Computed properties of NbSbI (P-6m2)

NbSbI was derived from WPBr (P-6m2; itself made from WSe2 by substitution) by replacing Br by I, then replacing W by Cr, then replacing Cr by Nb, then replacing P by Sb.

The geometry is from rev-vdW-DF2 (VASP, 520 eV cutoff) under symmetry constraints.

Computing times, on virtual CPUs of a shared server
Method | k-points | One run
rev-vdW-DF2 (VASP) | 12×12×3 | 3.4 min on 1 CPU
rSCAN (VASP) | 12×12×3 | 5.7 min on 1 CPU
One run is the wall time to compute the 6-atom cell from scratch, at fixed geometry with those k-points, plus any analysis of its bands, orbitals and charges, which differs between methods.

The cell's proportions changed by 25% as it relaxed. The density of states is a broadened average over interpolated bands, and can be 20% or more from the value at the Fermi level itself. The formation energy's elemental references include the I2 molecule.

data_NbSbI
_symmetry_space_group_name_H-M 'P-6m2'
_symmetry_Int_Tables_number 187
_cell_length_a 3.468
_cell_length_b 3.468
_cell_length_c 14.669
_cell_angle_alpha 90
_cell_angle_beta 90
_cell_angle_gamma 120
loop_
_atom_site_label
_atom_site_fract_x
_atom_site_fract_y
_atom_site_fract_z
Sb1 0.6667 0.3333 0.3588
I1 0 0 0.1364
Nb1 0 0 0.5
Nb2 0.6667 0.3333 0

Method | Formation energy (eV/atom) | Volume per atom (Å³) | Density of states at E_F (states/eV per atom)
rev-vdW-DF2 | −0.204 | 25.47 | 0.62

It has no band gap in rev-vdW-DF2, and the states at the Fermi level are mainly Nb d.